Relaxed structures: PdSeS

One point defect at a time was put into PdSeS: S vacancy; Se-on-S antisite. The perfect cell has 24 atoms. Its lattice was held, and the atoms relaxed.

A neutral S vacancy in PdSeS (P212121), 24-atom cell, relaxed in PBEsol (GPAW):
23
Lattice="-5.6195 5.7187 0 -5.6195 -5.7187 0 5.6195 0 7.411" pbc="T T T"
S -6.224 3.488 0.524
S -6.225 -2.205 0.607
Se -7.802 0.638 0.656
Se -2.194 0.617 0.695
Se -3.467 -2.27 3.116
S -5.007 0.694 3.115
Se -3.482 3.61 3.123
Pd -2.793 0.066 3.632
Pd -0.02 -2.901 3.846
Pd -0.044 2.786 3.969
Pd 2.647 0.047 4.112
Se -0.358 -0.436 4.215
Se -6.263 -0.638 4.422
S -2.234 2.172 4.378
S -2.204 -3.464 4.503
Se 0.603 -3.531 6.648
Se 0.632 2.165 6.571
S -3.413 -0.687 6.728
S 2.211 -0.672 6.663
Pd 0.002 -0.092 7.237
Pd -2.751 -2.851 7.324
Pd -5.593 -0.081 7.313
Pd -2.758 2.877 7.277

A neutral Se-on-S antisite in PdSeS (P212121), 24-atom cell, relaxed in PBEsol (GPAW):
24
Lattice="-5.6195 5.7187 0 -5.6195 -5.7187 0 5.6195 0 7.411" pbc="T T T"
Pd -8.334 -2.816 0.006
Pd -11.142 -0.049 0
S -6.172 -2.188 0.619
S -6.17 3.515 0.618
Se -2.145 0.646 0.704
Se -7.734 0.655 0.723
Se 0.513 0.658 2.921
Se -3.492 -2.181 2.996
Se -3.489 3.497 3.001
S -5.058 0.678 3.112
Pd -2.864 -5.68 3.649
Pd -0.098 2.861 3.735
Pd -0.095 -2.911 3.765
Pd -2.913 0.05 3.759
S -2.27 -3.541 4.323
S -2.247 2.2 4.366
Se -0.701 -0.676 4.491
Se -6.293 -0.624 4.475
Se 0.681 -3.516 6.685
Se 0.686 2.206 6.668
S -3.357 -0.669 6.793
S 2.257 -0.68 6.758
Pd 0.092 -0.053 7.362
Pd -2.711 2.9 7.405
